Relaxed structures: Pb2SSe

In Pb2SSe, a fraction x of the S atoms was replaced by Te. Every composition used one cell of 8 atoms with 2 of these sites, and the atoms and the lattice relaxed.

Pb2SSe (P4/mmm), relaxed in revPBE (GPAW):
{"group": "P4/mmm", "cell": {"a": 4.356, "c": 6.167}, "sites": [["Pb", "1b", 0, 0, 0.5], ["Pb", "1c", 0.5, 0.5, 0], ["S", "1d", 0.5, 0.5, 0.5], ["Se", "1a", 0, 0, 0]]}

Pb2SSe (P4/mmm), relaxed in LAK (VASP):
{"group": "P4/mmm", "cell": {"a": 4.38, "c": 6.198}, "sites": [["Pb", "1b", 0, 0, 0.5], ["Pb", "1c", 0.5, 0.5, 0], ["S", "1d", 0.5, 0.5, 0.5], ["Se", "1a", 0, 0, 0]]}

Pb4TeSSe2 (I4/mmm), relaxed in revPBE (GPAW):
{"group": "I4/mmm", "cell": {"a": 6.327, "c": 12.572}, "sites": [["Pb", "4c", 0, 0.5, 0], ["Pb", "4e", 0, 0, 0.2351], ["S", "2a", 0, 0, 0], ["Se", "4d", 0, 0.5, 0.25], ["Te", "2b", 0, 0, 0.5]]}

Pb4TeSSe2 (I4/mmm), relaxed in LAK (VASP):
{"group": "I4/mmm", "cell": {"a": 6.371, "c": 12.667}, "sites": [["Pb", "4c", 0, 0.5, 0], ["Pb", "4e", 0, 0, 0.234], ["S", "2a", 0, 0, 0], ["Se", "4d", 0, 0.5, 0.25], ["Te", "2b", 0, 0, 0.5]]}

Pb2TeSe (P4/mmm), relaxed in revPBE (GPAW):
{"group": "P4/mmm", "cell": {"a": 4.563, "c": 6.457}, "sites": [["Pb", "1b", 0, 0, 0.5], ["Pb", "1c", 0.5, 0.5, 0], ["Se", "1a", 0, 0, 0], ["Te", "1d", 0.5, 0.5, 0.5]]}
